La2Pt (R-3m)

La2Pt was built from Ba2Pt (R-3m) by replacing Ba by La.

The geometry is from PBEsol (VASP, 520 eV cutoff) under symmetry constraints. Single-point runs followed with the hybrid HSE06 (VASP) and PBEsol+SOC (GPAW). Values from r2SCAN (VASP) follow a separate relaxation.

Computing times, on virtual CPUs of a shared Intel Xeon server
Method | k-points | One run
PBEsol (VASP) | 9×9×9 | not given
PBEsol+SOC (GPAW) | 9×9×9 | 5.4 min on 2 CPUs
r2SCAN (VASP) | 9×9×9 | not given
HSE06 (VASP) | 8×8×8 | not given
One run is the wall time to compute the 3-atom cell from scratch, at fixed geometry with those k-points, plus any analysis of its bands, orbitals and charges, which differs between methods. HSE06 (VASP) takes its exact exchange from every second k-point along each axis.

The cell's proportions changed by 29% as it relaxed. The Fermi velocity is from interpolated bands, which at times puts it 10 to 20% too low. HSE06 tends to make a metal's bands too wide and its moments too large, so a GGA is often nearer to measurement. The density of states is a broadened average over interpolated bands, and can be 20% or more from the value at the Fermi level itself.

Property | PBEsol | HSE06 | PBEsol+SOC | r2SCAN
Formation energy (eV/atom) | −0.706 | n/a | n/a | −0.874
Volume per atom (Å³) | 30.24 | n/a | n/a | 33.67
Density of states at E_F (states/eV per atom) | 1.17 | 0.88 | 1.13 | 1.12
Mean Fermi velocity (10⁵ m/s) | 3.6 | 4.7 | 3.1 | 3.3

It has no band gap in PBEsol. It has none in HSE06 either. The machine-learned potential SevenNet-l3i5 has no result, as it relaxes the crystal to another structure.

At 0 K, local-orbital PBEsol in the program SIESTA finds no imaginary vibration at the zone centre.

Trigonal, R-3m (No. 166, hexagonal axes), with a = 4.393 Å, c = 16.287 Å
La 6c (0, 0, 0.2455)
Pt 3a (0, 0, 0)